Relaxed structures: VNiSi

One point defect at a time was put into VNiSi: Ni-on-Si antisite; V vacancy. The perfect cell has 24 atoms. Its lattice was held, and the atoms relaxed.

A neutral Ni-on-Si antisite in VNiSi (F-43m), 24-atom cell, spin-polarized, relaxed in PBE (VASP):
{"group": "F-43m", "cell": {"a": 10.963}, "sites": [["Ni", "4d", 0.25, 0.25, 0.75], ["Ni", "16e", 0.1199, 0.1199, 0.6199], ["Ni", "16e", 0.1266, 0.1266, 0.1266], ["Si", "4c", 0.25, 0.25, 0.25], ["Si", "24f", 0, 0, 0.2483], ["V", "4a", 0, 0, 0], ["V", "4b", 0, 0, 0.5], ["V", "24g", 0.0069, 0.25, 0.75]]}

A neutral V vacancy in VNiSi (F-43m), 24-atom cell, spin-polarized, relaxed in PBE (VASP):
{"group": "F-43m", "cell": {"a": 10.963}, "sites": [["Ni", "16e", 0.1246, 0.1246, 0.6246], ["Ni", "16e", 0.1285, 0.1285, 0.1285], ["Si", "4c", 0.25, 0.25, 0.25], ["Si", "4d", 0.25, 0.25, 0.75], ["Si", "24f", 0, 0, 0.2454], ["V", "4b", 0, 0, 0.5], ["V", "24g", 0.0005, 0.25, 0.25]]}
